Trigonal MnCdC2O6 from first principles

MnCdC2O6 was derived from FeCO3 (R-3c) by making a 1 + 1 superlattice of Fe and Mn (0001) planes, then replacing Fe by Cd.

We optimised the atoms and lattice with plane-wave PBEsol in our DFT code, keeping the symmetry. We then ran the hybrid HSE03 (our DFT code) and optB88-vdW+U (VASP; U = 3.9 eV on Mn d, U = 5.3 eV on Fe d, U = 4 eV on Co d, U = 6.2 eV on Ni d) on the result.

Computing times, on virtual CPUs of a shared Intel Xeon (Granite Rapids) server
Method | k-points | One run
PBEsol (our DFT code) | 6×6×6 | 84 s on 1 CPU
optB88-vdW+U (VASP) | 6×6×6 | not given
r2SCAN+rVV10 (our DFT code) | 6×6×6 | 2.4 min on 1 CPU
HSE03 (our DFT code) | 3×3×3 | 2.7 min on 1 CPU
One run is the wall time to compute the 10-atom cell from scratch, at fixed geometry with those k-points, plus any analysis of its bands, orbitals and charges, which differs between methods.

The formation energy's elemental references include diamond-cubic C and antiferromagnetic fcc Mn. Bulk MnCdC2O6 was computed with parallel spins. At its relaxed geometry under PBEsol, the lower of two antiparallel starts ends within 15 meV per magnetic atom, so the true order is left open.

The crystal is trigonal, R-3 (No. 148, hexagonal axes), with a = 4.845 Å, c = 15.790 Å. Its sites are C 6c (0, 0, 0.2526); O 18f (0.2753, 0.0188, 0.2525); Mn 3a (0, 0, 0); Cd 3b (0, 0, 1/2). Mn has 6 O at 2.16 Å; Cd has 6 O at 2.30 Å; C has 3 O at 1.29 Å.

Property | Method and value
Band gap (eV) | PBEsol gives 1.75, HSE03 gives 3.97, optB88-vdW+U gives 2.83
Formation energy (eV/atom) | PBEsol gives −1.435
Spin moment per atom (μB) | PBEsol gives 0.50, HSE03 gives 0.50, optB88-vdW+U gives 0.50
Volume per atom (Å³) | PBEsol gives 10.70
Bulk modulus (GPa) | PBEsol gives 106
Harmonic-mean electron mass (m_e) | PBEsol gives 0.809

In PBEsol the valence edge is mainly Mn d and O p; the conduction edge is mainly Cd s and O s.

At 0 K, PBEsol finds no imaginary vibration at the zone centre.